Relaxed structures: Pb5S2Se2Te

In Pb5S2Se2Te, every Pb atom was replaced by Zn, Ge or Sn. Each began in the structure of Pb5S2Se2Te, and the atoms and the lattice relaxed within its symmetry.

Pb5S2Se2Te (R3m), relaxed in r2SCAN (VASP):
{"group": "R3m", "cell": {"a": 4.361, "c": 53.354}, "sites": [["Pb", "3a", 0, 0, 0.2015], ["Pb", "3a", 0, 0, 0.3975], ["Pb", "3a", 0, 0, 0.597], ["Pb", "3a", 0, 0, 0.8062], ["Pb", "3a", 0, 0, 0.9974], ["S", "3a", 0, 0, 0.5038], ["S", "3a", 0, 0, 0.8995], ["Se", "3a", 0, 0, 0.2974], ["Se", "3a", 0, 0, 0.6977], ["Te", "3a", 0, 0, 0.102]]}

Zn5S2Se2Te (R3m), unstable to distortion according to a learned potential, relaxed in r2SCAN (VASP):
{"group": "R3m", "cell": {"a": 3.728, "c": 46.521}, "sites": [["S", "3a", 0, 0, 0.5039], ["S", "3a", 0, 0, 0.8992], ["Se", "3a", 0, 0, 0.2969], ["Se", "3a", 0, 0, 0.6972], ["Te", "3a", 0, 0, 0.1018], ["Zn", "3a", 0, 0, 0.2033], ["Zn", "3a", 0, 0, 0.3955], ["Zn", "3a", 0, 0, 0.5971], ["Zn", "3a", 0, 0, 0.809], ["Zn", "3a", 0, 0, 0.9961]]}

Zn5S2Se2Te (R3m), unstable to distortion according to a learned potential, relaxed in PBEsol (VASP):
{"group": "R3m", "cell": {"a": 3.687, "c": 46.355}, "sites": [["S", "3a", 0, 0, 0.1008], ["S", "3a", 0, 0, 0.4959], ["Se", "3a", 0, 0, 0.303], ["Se", "3a", 0, 0, 0.7032], ["Te", "3a", 0, 0, 0.8982], ["Zn", "3a", 0, 0, 0.0044], ["Zn", "3a", 0, 0, 0.1899], ["Zn", "3a", 0, 0, 0.403], ["Zn", "3a", 0, 0, 0.6053], ["Zn", "3a", 0, 0, 0.7962]]}

Ge5S2Se2Te (R3m), relaxed in r2SCAN (VASP):
{"group": "R3m", "cell": {"a": 3.914, "c": 52.967}, "sites": [["Ge", "3a", 0, 0, 0.1978], ["Ge", "3a", 0, 0, 0.3935], ["Ge", "3a", 0, 0, 0.5933], ["Ge", "3a", 0, 0, 0.801], ["Ge", "3a", 0, 0, 0.9934], ["S", "3a", 0, 0, 0.5088], ["S", "3a", 0, 0, 0.9044], ["Se", "3a", 0, 0, 0.3015], ["Se", "3a", 0, 0, 0.7018], ["Te", "3a", 0, 0, 0.1046]]}

Sn5S2Se2Te (R3m), relaxed in r2SCAN (VASP):
{"group": "R3m", "cell": {"a": 4.232, "c": 53.403}, "sites": [["S", "3a", 0, 0, 0.5068], ["S", "3a", 0, 0, 0.9024], ["Se", "3a", 0, 0, 0.2998], ["Se", "3a", 0, 0, 0.7001], ["Sn", "3a", 0, 0, 0.1991], ["Sn", "3a", 0, 0, 0.3951], ["Sn", "3a", 0, 0, 0.5946], ["Sn", "3a", 0, 0, 0.8035], ["Sn", "3a", 0, 0, 0.995], ["Te", "3a", 0, 0, 0.1036]]}

Sn5S2Se2Te (R3m), held on the lattice of Pb5S2Se2Te, relaxed in r2SCAN (VASP):
{"group": "R3m", "cell": {"a": 4.361, "c": 53.357}, "sites": [["S", "3a", 0, 0, 0.5075], ["S", "3a", 0, 0, 0.9031], ["Se", "3a", 0, 0, 0.3005], ["Se", "3a", 0, 0, 0.7008], ["Sn", "3a", 0, 0, 0.1984], ["Sn", "3a", 0, 0, 0.3945], ["Sn", "3a", 0, 0, 0.5939], ["Sn", "3a", 0, 0, 0.8029], ["Sn", "3a", 0, 0, 0.9943], ["Te", "3a", 0, 0, 0.1041]]}
